Relaxed structures: Ga2AlB3N6

In Ga2AlB3N6, every Al atom was replaced by Y or In. Each began in the structure of Ga2AlB3N6, and the atoms and the lattice relaxed within its symmetry.

Ga2AlB3N6 (P3m1), unstable to distortion according to a learned potential, relaxed in PBE+D3(BJ) (VASP):
{"group": "P3m1", "cell": {"a": 2.872, "c": 20.042}, "sites": [["Al", "1a", 0, 0, 0.2438], ["B", "1a", 0, 0, 0.4171], ["B", "1a", 0, 0, 0.7553], ["B", "1a", 0, 0, 0.9144], ["Ga", "1a", 0, 0, 0.0664], ["Ga", "1a", 0, 0, 0.5991], ["N", "1b", "1/3", "2/3", 0.2495], ["N", "1b", "1/3", "2/3", 0.5754], ["N", "1b", "1/3", "2/3", 0.9144], ["N", "1c", "2/3", "1/3", 0.0924], ["N", "1c", "2/3", "1/3", 0.4171], ["N", "1c", "2/3", "1/3", 0.7553]]}

Ga2YB3N6 (P3m1), unstable to distortion according to a learned potential, relaxed in PBE+D3(BJ) (VASP):
{"group": "P3m1", "cell": {"a": 2.831, "c": 18.716}, "sites": [["B", "1a", 0, 0, 0.4073], ["B", "1a", 0, 0, 0.7549], ["B", "1a", 0, 0, 0.9322], ["Ga", "1a", 0, 0, 0.0554], ["Ga", "1a", 0, 0, 0.5581], ["N", "1b", "1/3", "2/3", 0.2837], ["N", "1b", "1/3", "2/3", 0.5933], ["N", "1b", "1/3", "2/3", 0.927], ["N", "1c", "2/3", "1/3", 0.1053], ["N", "1c", "2/3", "1/3", 0.4132], ["N", "1c", "2/3", "1/3", 0.7559], ["Y", "1a", 0, 0, 0.2137]]}

Ga2InB3N6 (P3m1), unstable to distortion according to a learned potential, relaxed in PBE+D3(BJ) (VASP):
{"group": "P3m1", "cell": {"a": 2.813, "c": 19.164}, "sites": [["B", "1a", 0, 0, 0.4114], ["B", "1a", 0, 0, 0.759], ["B", "1a", 0, 0, 0.9321], ["Ga", "1a", 0, 0, 0.0519], ["Ga", "1a", 0, 0, 0.5663], ["In", "1a", 0, 0, 0.2031], ["N", "1b", "1/3", "2/3", 0.2733], ["N", "1b", "1/3", "2/3", 0.5999], ["N", "1b", "1/3", "2/3", 0.9264], ["N", "1c", "2/3", "1/3", 0.1024], ["N", "1c", "2/3", "1/3", 0.4143], ["N", "1c", "2/3", "1/3", 0.7598]]}
